Relaxed structures: Rh

The outermost plane of Rh on both faces of a (0001) film of Rh was replaced by Co, Ru or Pd. The film has 5 atoms in its cell. They relaxed, at the in-plane lattice that an earlier step gave it.

A (0001) film of Rh, about 11 Å thick, relaxed in PBEsol (Quantum ESPRESSO):
5
Lattice="2.6958 0 0 -1.3479 2.3347 0 0 0 21.6576" pbc="T T F"
Rh 1.348 0.778 6.548
Rh 0 1.556 8.675
Rh 1.348 0.778 10.829
Rh 0 1.556 12.982
Rh 1.348 0.778 15.11

A (0001) film of Rh, about 11 Å thick, with Co for the outermost Rh, spin-polarized, relaxed in PBEsol (Quantum ESPRESSO):
5
Lattice="2.6958 0 0 -1.3479 2.3347 0 0 0 21.6" pbc="T T F"
Co 1.348 0.778 6.648
Rh 0 1.556 8.606
Rh 1.348 0.778 10.8
Rh 0 1.556 12.994
Co 1.348 0.778 14.952

A (0001) film of Rh, about 11 Å thick, with Ru for the outermost Rh, relaxed in PBEsol (Quantum ESPRESSO):
5
Lattice="2.6958 0 0 -1.3479 2.3347 0 0 0 21.6" pbc="T T F"
Ru 1.348 0.778 6.537
Rh 0 1.556 8.61
Rh 1.348 0.778 10.8
Rh 0 1.556 12.99
Ru 1.348 0.778 15.063

A (0001) film of Rh, about 11 Å thick, with Pd for the outermost Rh, relaxed in PBEsol (Quantum ESPRESSO):
5
Lattice="2.6958 0 0 -1.3479 2.3347 0 0 0 21.6" pbc="T T F"
Pd 1.348 0.778 6.424
Rh 0 1.556 8.66
Rh 1.348 0.778 10.8
Rh 0 1.556 12.94
Pd 1.348 0.778 15.176
